Li2RuAl (F-43m)

This crystal was built from Li2AgAl (F-43m) by replacing Ag by Ru.

How was it computed?
PBEsol: plane-wave DFT (VASP), gave the structure
PET-MAD-S 1.6: machine-learned potential, relaxed for itself
PBE: plane-wave DFT (Quantum ESPRESSO), relaxed for itself

Computing times, on virtual CPUs of a shared server
Method | k-points | One run
PBEsol (VASP) | 10×10×10 | not given
PBE (Quantum ESPRESSO) | 10×10×10 | 56 s on 1 CPU
r2SCAN (GPAW) | 10×10×10 | not given
PET-MAD-S 1.6 | n/a | under 1 s on 1 CPU
One run is the wall time to compute the 4-atom cell from scratch, at fixed geometry with those k-points, plus any analysis of its bands, orbitals and charges, which differs between methods.

The density of states is a broadened average over interpolated bands, and can be 20% or more from the value at the Fermi level itself. The Fermi velocity is from interpolated bands, which at times puts it 10 to 20% too low.

Where are the atoms?
The crystal is cubic (F-43m). Its primitive cell in POSCAR format:
Li2RuAl
1.0
0 2.9666 2.9666
2.9666 0 2.9666
2.9666 2.9666 0
Li Al Ru
2 1 1
Direct
0.75 0.75 0.75
0.5 0.5 0.5
0 0 0
0.25 0.25 0.25

What is known of its stability?
At 0 K, PBEsol finds no imaginary vibration at the zone centre.

What does the calculation predict?
Formation energy (eV/atom): PBEsol gives −0.115, PET-MAD-S 1.6 gives −0.151, PBE gives −0.163
Volume per atom (Å³): PBEsol gives 13.05, PET-MAD-S 1.6 gives 13.31, PBE gives 13.43
Bulk modulus (GPa): PBEsol gives 90, PET-MAD-S 1.6 gives 87
Density of states at E_F (states/eV per atom): PBEsol gives 0.38, PBE gives 0.40
Shear modulus (GPa): PBEsol gives 41, PET-MAD-S 1.6 gives 38
Debye temperature from elasticity (K): PBEsol gives 427, PET-MAD-S 1.6 gives 414
Highest phonon at Γ (cm⁻¹): PBEsol gives 457, PET-MAD-S 1.6 gives 445, PBE gives 442
Mean Fermi velocity (10⁵ m/s): PBEsol gives 5.8, PBE gives 5.6

It has no band gap in PBEsol, and the states at the Fermi level are mainly Ru d.